Relaxed structures: Ba2SrW2O9

Shear strain was applied to Ba2SrW2O9 between [1-100] and [0001]. The strain is the decrease of the right angle between them, in hundredths of a radian. Indices refer to the conventional cell of the ordered crystal (R-3m). Only the atoms relaxed in the strained cells.

Ba2SrW2O9 (R-3m), relaxed in BLYP (SIESTA):
{"group": "R-3m", "cell": {"a": 5.782, "c": 21.425}, "sites": [["Ba", "6c", 0, 0, 0.2121], ["O", "9e", 0, 0.5, 0], ["O", "18h", 0.011, 0.5055, 0.231], ["Sr", "3a", 0, 0, 0], ["W", "6c", 0, 0, 0.3931]]}

Ba2SrW2O9 (R-3m), +1.12% shear strain between [1-100] and [0001], relaxed in r2SCAN (our DFT code):
{"group": "C2/m", "cell": {"a": 9.809, "b": 5.663, "c": 7.668, "beta": 114.59}, "sites": [["Ba", "4i", 0.2119, 0, 0.6347], ["O", "2b", 0, 0.5, 0], ["O", "4e", 0.25, 0.25, 0], ["O", "4i", 0.2263, 0.5, 0.6904], ["O", "8j", 0.0156, 0.2576, 0.3083], ["Sr", "2a", 0, 0, 0], ["W", "4i", 0.1068, 0.5, 0.819]]}

Ba2SrW2O9 (R-3m), +1.12% shear strain between [1-100] and [0001], relaxed in PBEsol (our DFT code):
{"group": "C2/m", "cell": {"a": 9.746, "b": 5.627, "c": 7.607, "beta": 114.64}, "sites": [["Ba", "4i", 0.2117, 0, 0.6345], ["O", "2b", 0, 0.5, 0], ["O", "4e", 0.25, 0.25, 0], ["O", "4i", 0.2269, 0.5, 0.6878], ["O", "8j", 0.0171, 0.2554, 0.3108], ["Sr", "2a", 0, 0, 0], ["W", "4i", 0.1065, 0.5, 0.8179]]}

Ba2SrW2O9 (R-3m), +1.12% shear strain between [1-100] and [0001], relaxed in BLYP (SIESTA):
{"group": "C2/m", "cell": {"a": 10.015, "b": 5.782, "c": 7.851, "beta": 114.52}, "sites": [["Ba", "4i", 0.2125, 0, 0.6367], ["O", "2b", 0, 0.5, 0], ["O", "4e", 0.25, 0.25, 0], ["O", "4i", 0.2263, 0.5, 0.6919], ["O", "8j", 0.0147, 0.2581, 0.3064], ["Sr", "2a", 0, 0, 0], ["W", "4i", 0.1074, 0.5, 0.8207]]}

Ba2SrW2O9 (R-3m), +2.25% shear strain between [1-100] and [0001], relaxed in r2SCAN (our DFT code):
{"group": "C2/m", "cell": {"a": 9.809, "b": 5.663, "c": 7.635, "beta": 114.06}, "sites": [["Ba", "4i", 0.2123, 0, 0.635], ["O", "2b", 0, 0.5, 0], ["O", "4e", 0.25, 0.25, 0], ["O", "4i", 0.2272, 0.5, 0.6895], ["O", "8j", 0.0141, 0.2575, 0.3078], ["Sr", "2a", 0, 0, 0], ["W", "4i", 0.1073, 0.5, 0.819]]}

Ba2SrW2O9 (R-3m), +2.25% shear strain between [1-100] and [0001], relaxed in PBEsol (our DFT code):
{"group": "C2/m", "cell": {"a": 9.746, "b": 5.627, "c": 7.574, "beta": 114.11}, "sites": [["Ba", "4i", 0.2119, 0, 0.6347], ["O", "2b", 0, 0.5, 0], ["O", "4e", 0.25, 0.25, 0], ["O", "4i", 0.2279, 0.5, 0.6869], ["O", "8j", 0.0156, 0.2553, 0.3103], ["Sr", "2a", 0, 0, 0], ["W", "4i", 0.1069, 0.5, 0.8179]]}

Ba2SrW2O9 (R-3m), +2.25% shear strain between [1-100] and [0001], relaxed in BLYP (SIESTA):
{"group": "C2/m", "cell": {"a": 10.016, "b": 5.782, "c": 7.817, "beta": 113.99}, "sites": [["Ba", "4i", 0.2129, 0, 0.637], ["O", "2b", 0, 0.5, 0], ["O", "4e", 0.25, 0.25, 0], ["O", "4i", 0.2272, 0.5, 0.6908], ["O", "8j", 0.0132, 0.2579, 0.3059], ["Sr", "2a", 0, 0, 0], ["W", "4i", 0.1079, 0.5, 0.8207]]}

Ba2SrW2O9 (R-3m), +3.38% shear strain between [1-100] and [0001], relaxed in r2SCAN (our DFT code):
{"group": "C2/m", "cell": {"a": 9.81, "b": 5.663, "c": 7.602, "beta": 113.53}, "sites": [["Ba", "4i", 0.2126, 0, 0.6354], ["O", "2b", 0, 0.5, 0], ["O", "4e", 0.25, 0.25, 0], ["O", "4i", 0.2282, 0.5, 0.6886], ["O", "8j", 0.0126, 0.2574, 0.3073], ["Sr", "2a", 0, 0, 0], ["W", "4i", 0.1077, 0.5, 0.819]]}

Ba2SrW2O9 (R-3m), +3.38% shear strain between [1-100] and [0001], relaxed in PBEsol (our DFT code):
{"group": "C2/m", "cell": {"a": 9.747, "b": 5.627, "c": 7.541, "beta": 113.57}, "sites": [["Ba", "4i", 0.2123, 0, 0.6351], ["O", "2b", 0, 0.5, 0], ["O", "4e", 0.25, 0.25, 0], ["O", "4i", 0.2289, 0.5, 0.6861], ["O", "8j", 0.0141, 0.2552, 0.3098], ["Sr", "2a", 0, 0, 0], ["W", "4i", 0.1074, 0.5, 0.8179]]}

Ba2SrW2O9 (R-3m), +3.38% shear strain between [1-100] and [0001], relaxed in BLYP (SIESTA):
{"group": "C2/m", "cell": {"a": 10.017, "b": 5.782, "c": 7.783, "beta": 113.45}, "sites": [["Ba", "4i", 0.2133, 0, 0.6374], ["O", "2b", 0, 0.5, 0], ["O", "4e", 0.25, 0.25, 0], ["O", "4i", 0.2281, 0.5, 0.6897], ["O", "8j", 0.0116, 0.2578, 0.3053], ["Sr", "2a", 0, 0, 0], ["W", "4i", 0.1084, 0.5, 0.8206]]}
